Computed properties of Sc3MgIn2 (P4/mmm)

This crystal was modelled from Sc3AgIn2 (P4/mmm) by replacing Ag by Mg.

Method
We optimised the atoms and lattice with plane-wave r2SCAN, keeping the symmetry. For comparison we relaxed it with the hybrid HSE06.

Computing times, on virtual CPUs of a shared AMD EPYC server
Method | k-points | One run
r2SCAN | 11×11×3 | 29 s on 1 CPU
HSE06 | 9×9×3 | 41 s on 4 CPUs
One run is the wall time to compute the 6-atom cell from scratch, at fixed geometry with those k-points, plus any analysis of its bands, orbitals and charges, which differs between methods.

The plasma energy is the unscreened one, from the bands' slopes on the Fermi surface, which was sampled on a fine grid of its own, and not on the k-mesh. It is not the plasmon's energy, which is shifted by transitions between bands. Among metals that have been measured, Drude fits to optical data mostly come within 10% of such values for simple and noble metals. They are up to about 40% lower for transition metals and their compounds, and lower still for strongly correlated ones. The mean over directions is a root mean square, and can be far from the value in any one direction: here the values in the basal plane and along c differ by a factor of up to 1.5. The product ρλ of resistivity and mean free path follows from the Fermi surface alone, which was sampled on a fine grid of its own, and not on the k-mesh. It assumes one mean free path λ for all electrons, and gives neither ρ nor λ by itself. The smaller it is, the less resistivity a thin film's or wire's surfaces add. As a guide to real films it is rough: among metals that have been measured, fits to resistivity against thickness match it for some, and are larger for most, at times tenfold. The mean over directions is a harmonic one, and can be far from the value in any one direction: here the values in the basal plane and along c differ by a factor of up to 1.9. HSE06 tends to make a metal's bands too wide and its moments too large, so a GGA is often nearer to measurement.

Structure
The crystal is tetragonal (P4/mmm). Its primitive cell in extended XYZ format, in Å:
6
Lattice="3.5568 0 0 0 3.5568 0 0 0 10.6404" pbc="T T T"
Sc 0 0 0
Sc 0 0 3.57
Sc 0 0 7.07
Mg 1.778 1.778 5.32
In 1.778 1.778 1.833
In 1.778 1.778 8.807

Stability
At 0 K, PBEsol in a DFT program finds no imaginary vibration in a supercell of 192 atoms.

Properties
Method | Formation energy (eV/atom) | Volume per atom (Å³) | Drude plasma energy (mean over directions), in eV | Resistivity times mean free path, ρλ (mean over directions), in 10⁻¹⁶ Ω m²
r2SCAN | −0.406 | 22.44 | 2.76 | 22.3
HSE06 | −0.377 | 22.40 | n/a | n/a

It has no band gap in r2SCAN, and the states at the Fermi level are mainly Sc d. It has none in HSE06 either.